Relaxed structures: Pb4SnSe4Te

One point defect at a time was put into Pb4SnSe4Te: Te-on-Se antisite (site 3 of 4); Pb vacancy (site 1 of 4). The perfect cell has 30 atoms. Its lattice was held, and the atoms relaxed.

A neutral Te-on-Se antisite (site 3 of 4) in Pb4SnSe4Te (Cm), 30-atom cell, relaxed in PBEsol (VASP):
30
Lattice="0 -7.5189 0 6.5116 3.7595 0 -2.1705 1.2532 17.7195" pbc="T T T"
Pb 2.172 -3.757 0.123
Pb 0 0 0.124
Pb 4.34 -0.002 0.123
Se -0.015 -2.514 1.851
Se 4.351 -2.512 1.852
Se 2.17 1.27 1.851
Pb 0 -5.014 3.589
Pb 2.173 -1.254 3.576
Pb 4.342 2.506 3.589
Se 2.171 -3.718 5.321
Se 0.035 -0.02 5.32
Se 4.305 -0.021 5.321
Pb -0.069 -2.545 7.047
Pb 4.411 -2.546 7.047
Pb 2.169 1.332 7.047
Se 0.001 -5.012 8.861
Te 2.171 -1.253 8.864
Se 4.341 2.505 8.861
Pb 2.17 -3.84 10.659
Pb -0.072 0.042 10.659
Pb 4.41 0.04 10.659
Se 0.038 -2.483 12.405
Se 4.304 -2.485 12.408
Se 2.17 1.209 12.405
Sn 0.002 -5.014 14.015
Sn 2.171 -1.254 14.01
Sn 4.343 2.505 14.015
Te 2.171 -3.769 15.872
Te -0.009 0.005 15.867
Te 4.35 0.005 15.872

A neutral Pb vacancy (site 1 of 4) in Pb4SnSe4Te (Cm), 30-atom cell, relaxed in PBEsol (VASP):
29
Lattice="0 -7.5189 0 6.5116 3.7595 0 -2.1705 1.2532 17.7195" pbc="T T T"
Pb 2.162 -3.754 0.176
Pb 4.332 0.005 0.176
Se 4.249 -2.453 1.83
Se -0.015 -2.57 1.863
Se 2.218 1.298 1.863
Pb -0.004 -5.001 3.514
Pb 2.151 -1.242 3.509
Pb 4.329 2.504 3.514
Se 2.149 -3.748 5.35
Se -0.01 0.006 5.428
Se 4.32 0.013 5.35
Pb -0.032 -2.498 7.044
Pb 2.148 1.276 7.044
Pb 4.358 -2.516 7.055
Se -0.026 -5.009 8.882
Se 2.172 -1.254 8.932
Se 4.325 2.527 8.882
Pb 2.175 -3.753 10.588
Pb -0.011 0.006 10.591
Pb 4.337 -0.007 10.588
Se 4.228 -2.441 12.375
Se 0.15 -2.405 12.457
Se 2.158 1.073 12.457
Sn 2.216 -1.279 14.02
Sn 0.059 -4.979 14.105
Sn 4.342 2.438 14.105
Te 0.132 -0.076 15.734
Te 2.208 -3.686 15.834
Te 4.296 -0.069 15.834
